MnB3C (P21/c)

The starting structure is that of MnB4 (P21/c), with the B on one of its sites replaced by C.

Method
VASP relaxed the atoms and the lattice in PBE, with PBE PAW potentials (B, C, Mn_pv), a 520 eV cutoff, Gaussian smearing of 0.1 eV and 6×5×6 k-points along the computed cell's own vectors. The spins are collinear and spin–orbit coupling is left out, so no moment has an orbital part. An atom's moment is the part within a sphere round it, so the atoms' moments needn't add up to the cell's.

Computing times, on virtual CPUs of a shared server
Method | k-points | Work | Runs | Total CPU time
PBE (VASP) | 6×5×6 | 1 cell of 20 atoms, relaxed | 10 | 2.4 h
A total includes any relaxation, mostly from another method's geometry, and further runs for band edges, spin states, other properties or references, whose cells and meshes can differ.

The PBE formation energy is against the pure elements, each relaxed by the same method, and has no fitted corrections. In a test on known compounds, such values lay typically 0.05 eV per atom from measured enthalpies, and over 0.18 in one case of ten.

Structure
The crystal is monoclinic, P21/c (No. 14), with a = 5.659 Å, b = 5.116 Å, c = 5.740 Å, β = 120.0°. These and the sites are of the conventional cell, and the computed one has 20 atoms.

Element | Site | Position | Spin moment in PBE (μB)
B | 4e | 0.1629, 0.1145, 0.3519 | 0.00
B | 4e | 0.6674, 0.1433, 0.3127 | 0.00
B | 4e | 0.3640, 0.3171, 0.2334 | 0.00
C | 4e | 0.1148, 0.8155, 0.2311 | 0.00
Mn | 4e | 0.2667, 0.0016, 0.0004 | 0.00

Results
Net spin moment of the 20-atom cell: PBE gives 0.01 μB
Formation energy: PBE gives 0.077 eV/atom
Volume: PBE gives 7.20 Å³ per atom

In PBE the state given has no atom with a moment of 0.1 μB or more, and no gap or one of under 0.1 eV. Its spins started with sizes of 4 μB on Mn. The crystal was first relaxed from a start with parallel spins, and two other patterns of signs were then tried at that geometry. Both ended with much the same moments as the first. An order that wasn't tried may lie lower. The relaxation kept the symmetry of the atoms and their starting spins. Any distortions of under 0.02 Å were then averaged out.

As the formation energy is positive, the crystal is unstable against its elements in this method.